Relaxed structures: VO2

A uniaxial stress strained VO2 along [001]. Positive strain is tensile. The atoms and the rest of the lattice relaxed, so that the only stress is the imposed one.

VO2 (Pnma), -2% uniaxial strain along [001], spin-polarized, relaxed in r2SCAN:
{"group": "Pnma", "cell": {"a": 9.389, "b": 2.841, "c": 4.711}, "sites": [["O", "4c", 0.0245, 0.75, 0.2162], ["O", "4c", 0.2297, 0.75, 0.8705], ["V", "4c", 0.1362, 0.25, 0.0876]]}

VO2 (Pnma), -2% uniaxial strain along [001], spin-polarized, relaxed in PBEsol:
{"group": "Pnma", "cell": {"a": 9.354, "b": 2.816, "c": 4.707}, "sites": [["O", "4c", 0.0242, 0.75, 0.2165], ["O", "4c", 0.2286, 0.75, 0.8604], ["V", "4c", 0.1361, 0.25, 0.0788]]}

VO2 (Pnma), -1% uniaxial strain along [001], spin-polarized, relaxed in r2SCAN:
{"group": "Pnma", "cell": {"a": 9.344, "b": 2.838, "c": 4.759}, "sites": [["O", "4c", 0.0235, 0.75, 0.2144], ["O", "4c", 0.2311, 0.75, 0.8749], ["V", "4c", 0.1367, 0.25, 0.09]]}

VO2 (Pnma), -1% uniaxial strain along [001], spin-polarized, relaxed in PBEsol:
{"group": "Pnma", "cell": {"a": 9.325, "b": 2.814, "c": 4.755}, "sites": [["O", "4c", 0.024, 0.75, 0.2142], ["O", "4c", 0.2294, 0.75, 0.8624], ["V", "4c", 0.1368, 0.25, 0.0795]]}

VO2 (Pnma), +1% uniaxial strain along [001], spin-polarized, relaxed in r2SCAN:
{"group": "Pnma", "cell": {"a": 9.237, "b": 2.832, "c": 4.855}, "sites": [["O", "4c", 0.0211, 0.75, 0.2108], ["O", "4c", 0.2341, 0.75, 0.8841], ["V", "4c", 0.1376, 0.25, 0.0952]]}

VO2 (Pnma), +1% uniaxial strain along [001], spin-polarized, relaxed in PBEsol:
{"group": "Pnma", "cell": {"a": 9.216, "b": 2.808, "c": 4.851}, "sites": [["O", "4c", 0.0213, 0.75, 0.2107], ["O", "4c", 0.2328, 0.75, 0.8734], ["V", "4c", 0.1377, 0.25, 0.0857]]}

VO2 (Pnma), +2% uniaxial strain along [001], spin-polarized, relaxed in r2SCAN:
{"group": "Pnma", "cell": {"a": 9.197, "b": 2.83, "c": 4.904}, "sites": [["O", "4c", 0.0207, 0.75, 0.2087], ["O", "4c", 0.2352, 0.75, 0.8861], ["V", "4c", 0.1383, 0.25, 0.0959]]}

VO2 (Pnma), +2% uniaxial strain along [001], spin-polarized, relaxed in PBEsol:
{"group": "Pnma", "cell": {"a": 9.176, "b": 2.806, "c": 4.899}, "sites": [["O", "4c", 0.0208, 0.75, 0.2085], ["O", "4c", 0.2338, 0.75, 0.8755], ["V", "4c", 0.1383, 0.25, 0.0864]]}

VO2 (Pnma), +2% uniaxial strain along [001], other dimensions held, spin-polarized, relaxed in r2SCAN:
{"group": "Pnma", "cell": {"a": 9.286, "b": 2.835, "c": 4.904}, "sites": [["O", "4c", 0.0243, 0.75, 0.2061], ["O", "4c", 0.2329, 0.75, 0.8745], ["V", "4c", 0.1389, 0.25, 0.0875]]}

VO2 (Pnma), +2% uniaxial strain along [001], other dimensions held, spin-polarized, relaxed in PBEsol:
{"group": "Pnma", "cell": {"a": 9.259, "b": 2.811, "c": 4.899}, "sites": [["O", "4c", 0.0241, 0.75, 0.2061], ["O", "4c", 0.2316, 0.75, 0.8647], ["V", "4c", 0.1389, 0.25, 0.079]]}
